Relaxed structures: NaMnSi2O6

In NaMnSi2O6, the spins of the Mn atoms were started parallel, alternating in sign from one plane of Mn to the next, or absent. The atoms, the lattice and the sizes of the moments relaxed in each state.

NaMnSi2O6 (C2/c), spins ferromagnetic, relaxed in r2SCAN (VASP):
{"group": "C2/c", "cell": {"a": 9.52, "b": 8.61, "c": 5.368, "beta": 105.22}, "sites": [["Mn", "4e", 0, 0.0934, 0.25], ["Na", "4e", 0, 0.2963, 0.75], ["O", "8f", 0.1182, 0.0766, 0.6635], ["O", "8f", 0.1384, 0.2398, 0.1956], ["O", "8f", 0.1432, 0.4926, 0.4786], ["Si", "8f", 0.2052, 0.4115, 0.2518]]}

NaMnSi2O6 (C2/c), spins ferromagnetic, relaxed in PBEsol (VASP):
{"group": "C2/c", "cell": {"a": 9.535, "b": 8.61, "c": 5.379, "beta": 104.92}, "sites": [["Mn", "4e", 0, 0.0934, 0.25], ["Na", "4e", 0, 0.2974, 0.75], ["O", "8f", 0.1168, 0.0761, 0.6624], ["O", "8f", 0.139, 0.2384, 0.1999], ["O", "8f", 0.1429, 0.4928, 0.4819], ["Si", "8f", 0.2063, 0.4111, 0.2554]]}

NaMnSi2O6 (C2/c), spins alternating (001) planes, relaxed in r2SCAN (VASP):
{"group": "C2/c", "cell": {"a": 9.52, "b": 8.598, "c": 5.368, "beta": 105.1}, "sites": [["Mn", "4e", 0, 0.0926, 0.25], ["Na", "4e", 0, 0.2968, 0.75], ["O", "8f", 0.1184, 0.077, 0.6647], ["O", "8f", 0.1383, 0.2394, 0.1958], ["O", "8f", 0.1432, 0.4926, 0.4786], ["Si", "8f", 0.2052, 0.4112, 0.2516]]}

NaMnSi2O6 (C2/c), spins alternating (001) planes, relaxed in PBEsol (VASP):
{"group": "C2/c", "cell": {"a": 9.532, "b": 8.59, "c": 5.378, "beta": 104.72}, "sites": [["Mn", "4e", 0, 0.0921, 0.25], ["Na", "4e", 0, 0.2981, 0.75], ["O", "8f", 0.117, 0.0766, 0.6646], ["O", "8f", 0.1388, 0.2378, 0.2], ["O", "8f", 0.1429, 0.4928, 0.4819], ["Si", "8f", 0.2062, 0.4108, 0.2551]]}

NaMnSi2O6 (C2/c), no spin, relaxed in r2SCAN (VASP):
{"group": "C2/c", "cell": {"a": 9.57, "b": 8.546, "c": 5.181, "beta": 107.11}, "sites": [["Mn", "4e", 0, 0.0825, 0.75], ["Na", "4e", 0, 0.3031, 0.25], ["O", "8f", 0.1145, 0.0829, 0.1357], ["O", "8f", 0.1367, 0.2347, 0.6912], ["O", "8f", 0.1454, 0.4869, 0.998], ["Si", "8f", 0.2065, 0.4043, 0.769]]}

NaMnSi2O6 (C2/c), no spin, relaxed in PBEsol (VASP):
{"group": "C2/c", "cell": {"a": 9.593, "b": 8.55, "c": 5.172, "beta": 107.06}, "sites": [["Mn", "4e", 0, 0.0811, 0.75], ["Na", "4e", 0, 0.303, 0.25], ["O", "8f", 0.1131, 0.0828, 0.1339], ["O", "8f", 0.1373, 0.2325, 0.6954], ["O", "8f", 0.1449, 0.4872, 0.0025], ["Si", "8f", 0.2071, 0.4031, 0.7745]]}
